Relaxed structures: Cu2InGaSe2Te2

In Cu2InGaSe2Te2, every Cu atom was replaced by Li or Au. Each began in the structure of Cu2InGaSe2Te2, and the atoms and the lattice relaxed within its symmetry.

Cu2InGaSe2Te2 (C2), relaxed in PBEsol (GPAW):
{"group": "C2", "cell": {"a": 8.314, "b": 11.758, "c": 5.878, "beta": 134.86}, "sites": [["Cu", "2a", 0, 0.9975, 0], ["Cu", "2b", 0, 0.271, 0.5], ["Ga", "2b", 0, 0.7655, 0.5], ["In", "2a", 0, 0.5025, 0], ["Se", "4c", 0.2371, 0.8798, 0.4704], ["Te", "4c", 0.221, 0.1398, 0.9824]]}
